Relaxed structures: Hf2SnGeO8

One point defect at a time was put into Hf2SnGeO8: Sn-on-Ge antisite; Ge-on-Sn antisite. The perfect cell has 48 atoms. Its lattice was held, and the atoms relaxed.

Hf2SnGeO8 (Cmm2), relaxed in HSE06:
{"group": "Cmm2", "cell": {"a": 6.653, "b": 6.661, "c": 6.274}, "sites": [["Ge", "2a", 0, 0, 0.998], ["Hf", "2a", 0, 0, 0.4996], ["Hf", "2b", 0, 0.5, 0.2418], ["O", "4d", 0.1873, 0, 0.2293], ["O", "4d", 0.1894, 0, 0.7671], ["O", "4e", 0, 0.2884, 0.0006], ["O", "4e", 0, 0.3084, 0.5038], ["Sn", "2b", 0, 0.5, 0.759]]}

A neutral Sn-on-Ge antisite in Hf2SnGeO8 (Cmm2), 48-atom cell, relaxed in HSE06:
{"group": "Fmm2", "cell": {"a": 13.306, "b": 13.322, "c": 12.547}, "sites": [["Ge", "4a", 0, 0, 0.4992], ["Ge", "8b", 0.25, 0.25, 0.4988], ["Hf", "4a", 0, 0, 0.2527], ["Hf", "4a", 0, 0, 0.7473], ["Hf", "8b", 0.25, 0.25, 0.2497], ["Hf", "8c", 0, 0.2457, 0.6221], ["Hf", "8d", 0.2484, 0, 0.6218], ["O", "8c", 0, 0.1417, 0.5], ["O", "8c", 0, 0.1524, 0], ["O", "8c", 0, 0.1539, 0.7541], ["O", "8c", 0, 0.1543, 0.2503], ["O", "8d", 0.0933, 0, 0.6138], ["O", "8d", 0.0946, 0, 0.3849], ["O", "8d", 0.0975, 0, 0.1245], ["O", "8d", 0.0994, 0, 0.8743], ["O", "16e", 0.1553, 0.2482, 0.3835], ["O", "16e", 0.1563, 0.2478, 0.6145], ["O", "16e", 0.2478, 0.1053, 0], ["O", "16e", 0.2496, 0.0965, 0.2516], ["Sn", "4a", 0, 0, 0.9987], ["Sn", "8c", 0, 0.2463, 0.379], ["Sn", "8d", 0.248, 0, 0.3785]]}

A neutral Sn-on-Ge antisite in Hf2SnGeO8 (Cmm2), 48-atom cell, relaxed in PBEsol:
{"group": "Fmm2", "cell": {"a": 13.315, "b": 13.343, "c": 12.573}, "sites": [["Ge", "4a", 0, 0, 0.4993], ["Ge", "8b", 0.25, 0.25, 0.4989], ["Hf", "4a", 0, 0, 0.2519], ["Hf", "4a", 0, 0, 0.7468], ["Hf", "8b", 0.25, 0.25, 0.249], ["Hf", "8c", 0, 0.2455, 0.6227], ["Hf", "8d", 0.2483, 0, 0.6221], ["O", "8c", 0, 0.1417, 0.501], ["O", "8c", 0, 0.1525, 0.0012], ["O", "8c", 0, 0.1535, 0.7539], ["O", "8c", 0, 0.154, 0.2496], ["O", "8d", 0.0936, 0, 0.6143], ["O", "8d", 0.0943, 0, 0.384], ["O", "8d", 0.0978, 0, 0.125], ["O", "8d", 0.0993, 0, 0.8734], ["O", "16e", 0.1555, 0.248, 0.3825], ["O", "16e", 0.1559, 0.2477, 0.615], ["O", "16e", 0.2476, 0.1054, 0.0011], ["O", "16e", 0.2497, 0.0967, 0.251], ["Sn", "4a", 0, 0, 0.9987], ["Sn", "8c", 0, 0.2461, 0.379], ["Sn", "8d", 0.2479, 0, 0.3785]]}

A neutral Sn-on-Ge antisite in Hf2SnGeO8 (Cmm2), 48-atom cell, relaxed in r2SCAN:
{"group": "Fmm2", "cell": {"a": 13.309, "b": 13.324, "c": 12.562}, "sites": [["Ge", "4a", 0, 0, 0.4992], ["Ge", "8b", 0.25, 0.25, 0.4988], ["Hf", "4a", 0, 0, 0.2524], ["Hf", "4a", 0, 0, 0.7471], ["Hf", "8b", 0.25, 0.25, 0.2494], ["Hf", "8c", 0, 0.2456, 0.6224], ["Hf", "8d", 0.2484, 0, 0.622], ["O", "8c", 0, 0.1414, 0.5003], ["O", "8c", 0, 0.1524, 0.0004], ["O", "8c", 0, 0.1537, 0.7541], ["O", "8c", 0, 0.1541, 0.2501], ["O", "8d", 0.0935, 0, 0.6139], ["O", "8d", 0.0946, 0, 0.3847], ["O", "8d", 0.0977, 0, 0.1247], ["O", "8d", 0.0995, 0, 0.874], ["O", "16e", 0.1553, 0.2481, 0.3832], ["O", "16e", 0.1561, 0.2478, 0.6145], ["O", "16e", 0.2477, 0.1056, 0.0004], ["O", "16e", 0.2496, 0.0966, 0.2514], ["Sn", "4a", 0, 0, 0.9987], ["Sn", "8c", 0, 0.2462, 0.379], ["Sn", "8d", 0.248, 0, 0.3785]]}

A neutral Ge-on-Sn antisite in Hf2SnGeO8 (Cmm2), 48-atom cell, relaxed in HSE06:
{"group": "Fmm2", "cell": {"a": 13.306, "b": 13.322, "c": 12.547}, "sites": [["Ge", "4a", 0, 0, 0.129], ["Ge", "8c", 0, 0.249, 0.2477], ["Ge", "8d", 0.2469, 0, 0.2491], ["Hf", "4a", 0, 0, 0.3677], ["Hf", "4a", 0, 0, 0.8741], ["Hf", "8b", 0.25, 0.25, 0.3706], ["Hf", "8c", 0, 0.2488, 0.0006], ["Hf", "8d", 0.2453, 0, 0.0015], ["O", "8c", 0, 0.0924, 0.0113], ["O", "8c", 0, 0.0963, 0.5014], ["O", "8c", 0, 0.1003, 0.2414], ["O", "8c", 0, 0.1052, 0.7516], ["O", "8d", 0.1472, 0, 0.1329], ["O", "8d", 0.1558, 0, 0.8643], ["O", "8d", 0.157, 0, 0.3662], ["O", "8d", 0.1584, 0, 0.6336], ["O", "16e", 0.093, 0.2488, 0.3639], ["O", "16e", 0.0948, 0.2482, 0.6335], ["O", "16e", 0.2475, 0.1544, 0.0016], ["O", "16e", 0.2486, 0.1442, 0.25], ["Sn", "4a", 0, 0, 0.6295], ["Sn", "8b", 0.25, 0.25, 0.1293]]}

A neutral Ge-on-Sn antisite in Hf2SnGeO8 (Cmm2), 48-atom cell, relaxed in PBEsol:
{"group": "Fmm2", "cell": {"a": 13.315, "b": 13.343, "c": 12.573}, "sites": [["Ge", "4a", 0, 0, 0.1289], ["Ge", "8c", 0, 0.2487, 0.2478], ["Ge", "8d", 0.2468, 0, 0.2493], ["Hf", "4a", 0, 0, 0.3685], ["Hf", "4a", 0, 0, 0.8744], ["Hf", "8b", 0.25, 0.25, 0.371], ["Hf", "8c", 0, 0.2487, 0.9998], ["Hf", "8d", 0.245, 0, 0.0009], ["O", "8c", 0, 0.0927, 0.0107], ["O", "8c", 0, 0.0966, 0.5008], ["O", "8c", 0, 0.1004, 0.2426], ["O", "8c", 0, 0.1054, 0.7528], ["O", "8d", 0.1472, 0, 0.1321], ["O", "8d", 0.1555, 0, 0.8646], ["O", "8d", 0.1566, 0, 0.3672], ["O", "8d", 0.1586, 0, 0.6324], ["O", "16e", 0.0934, 0.2488, 0.3645], ["O", "16e", 0.0947, 0.2481, 0.6324], ["O", "16e", 0.2472, 0.1541, 0.001], ["O", "16e", 0.2485, 0.1441, 0.2512], ["Sn", "4a", 0, 0, 0.6295], ["Sn", "8b", 0.25, 0.25, 0.1292]]}

A neutral Ge-on-Sn antisite in Hf2SnGeO8 (Cmm2), 48-atom cell, relaxed in r2SCAN:
{"group": "Fmm2", "cell": {"a": 13.309, "b": 13.324, "c": 12.562}, "sites": [["Ge", "4a", 0, 0, 0.129], ["Ge", "8c", 0, 0.2489, 0.2477], ["Ge", "8d", 0.2469, 0, 0.2492], ["Hf", "4a", 0, 0, 0.368], ["Hf", "4a", 0, 0, 0.8743], ["Hf", "8b", 0.25, 0.25, 0.3708], ["Hf", "8c", 0, 0.2487, 0.0002], ["Hf", "8d", 0.2452, 0, 0.0012], ["O", "8c", 0, 0.0926, 0.0113], ["O", "8c", 0, 0.0965, 0.5012], ["O", "8c", 0, 0.1006, 0.2418], ["O", "8c", 0, 0.1055, 0.7521], ["O", "8d", 0.147, 0, 0.1326], ["O", "8d", 0.1556, 0, 0.8643], ["O", "8d", 0.1567, 0, 0.3665], ["O", "8d", 0.1584, 0, 0.6332], ["O", "16e", 0.0932, 0.2488, 0.364], ["O", "16e", 0.0949, 0.2481, 0.6332], ["O", "16e", 0.2474, 0.1543, 0.0014], ["O", "16e", 0.2485, 0.1439, 0.2505], ["Sn", "4a", 0, 0, 0.6296], ["Sn", "8b", 0.25, 0.25, 0.1293]]}
